Relaxed structures: HfTaCrN3

Films of HfTaCrN3 with (010) faces were cut to different thicknesses. Each has the bulk's composition, and bare surfaces. Indices refer to the conventional cell of the ordered crystal (Imm2). The in-plane lattice was held at the bulk's, and all atoms relaxed.

HfTaCrN3 (Imm2), spin-polarized, relaxed in PBEsol (GPAW):
{"group": "Imm2", "cell": {"a": 3.067, "b": 4.373, "c": 9.175}, "sites": [["Cr", "2b", 0, 0.5, 0.3294], ["Hf", "2b", 0, 0.5, 0.9973], ["N", "2a", 0, 0, 0.3317], ["N", "2a", 0, 0, 0.6762], ["N", "2a", 0, 0, 0.9939], ["Ta", "2b", 0, 0.5, 0.6715]]}

The (010) surface of HfTaCrN3 (Imm2), 4.4 Å film, spin-polarized, relaxed in PBEsol (GPAW):
12
Lattice="9.1739 0 0 0 3.0666 0 0 0 15.1798" pbc="T T F"
N 1.593 1.533 6.17
Hf 0.028 0 6.427
N 7.544 1.533 6.502
Ta 3.029 0 6.617
N 4.605 1.533 6.628
Cr 6.136 0 6.777
Cr 1.549 1.533 8.403
N 0.018 0 8.552
Ta 7.616 1.533 8.563
N 2.957 0 8.678
Hf 4.615 1.533 8.753
N 6.18 0 9.01

The (010) surface of HfTaCrN3 (Imm2), 6.5 Å film, spin-polarized, relaxed in PBEsol (GPAW):
18
Lattice="9.1739 0 0 0 3.0666 0 0 0 17.3595" pbc="T T F"
N 1.562 1.533 6.382
N 4.543 1.533 6.428
N 7.583 1.533 6.429
Cr 6.165 0 6.568
Hf 9.168 0 6.588
Ta 3.04 0 6.663
N 0.066 0 8.68
N 2.984 0 8.68
N 6.136 0 8.68
Cr 1.611 1.533 8.68
Hf 4.682 1.533 8.68
Ta 7.548 1.533 8.68
Ta 3.04 0 10.696
Cr 6.165 0 10.791
Hf 9.168 0 10.772
N 4.543 1.533 10.932
N 7.583 1.533 10.93
N 1.562 1.533 10.977

The (010) surface of HfTaCrN3 (Imm2), 8.7 Å film, spin-polarized, relaxed in PBEsol (GPAW):
24
Lattice="9.1739 0 0 0 3.0666 0 0 0 19.5392" pbc="T T F"
N 1.579 1.533 6.254
N 7.556 1.533 6.39
Hf 9.163 0 6.464
N 4.57 1.533 6.561
Ta 3.033 0 6.674
Cr 6.198 0 6.686
Cr 1.631 1.533 8.441
N 0.035 0 8.538
Ta 7.539 1.533 8.572
N 2.971 0 8.72
Hf 4.643 1.533 8.789
N 6.126 0 8.867
N 1.539 1.533 10.672
Hf 0.056 0 10.75
N 7.558 1.533 10.819
Ta 2.953 0 10.968
N 4.621 1.533 11.001
Cr 6.218 0 11.098
Cr 1.611 1.533 12.854
Ta 7.62 1.533 12.865
N 9.157 0 12.978
N 2.969 0 13.149
Hf 4.577 1.533 13.075
N 6.166 0 13.285
